Relaxed structures: LaSe2

In LaSe2, a fraction x of the Se atoms was replaced by S. Every composition used one cell of 6 atoms with 4 of these sites, and the atoms and the lattice relaxed.

LaSe2 (Immm), relaxed in r2SCAN+SOC:
{"group": "Immm", "cell": {"a": 4.359, "b": 5.879, "c": 13.96}, "sites": [["La", "4i", 0, 0, 0.3489], ["Se", "4g", 0, 0.2973, 0], ["Se", "4j", 0, 0.5, 0.293]]}

LaSeS (Cm), relaxed in r2SCAN+SOC:
{"group": "Cm", "cell": {"a": 14.859, "b": 4.293, "c": 5.757, "beta": 112.58}, "sites": [["La", "2a", 0.1487, 0.5, 0.6568], ["La", "2a", 0.3461, 0, 0.3517], ["S", "2a", 0.211, 0.5, 0.2161], ["S", "2a", 0.4998, 0.5, 0.6835], ["Se", "2a", 0.0009, 0, 0.2933], ["Se", "2a", 0.2936, 0, 0.7986]]}

LaS2 (Immm), relaxed in r2SCAN:
{"group": "Immm", "cell": {"a": 4.24, "b": 5.588, "c": 13.515}, "sites": [["La", "4i", 0, 0, 0.3488], ["S", "4g", 0, 0.3113, 0], ["S", "4j", 0, 0.5, 0.2889]]}

LaS2 (Immm), relaxed in r2SCAN+SOC:
{"group": "Immm", "cell": {"a": 4.24, "b": 5.589, "c": 13.513}, "sites": [["La", "4i", 0, 0, 0.3488], ["S", "4g", 0, 0.3113, 0], ["S", "4j", 0, 0.5, 0.2889]]}
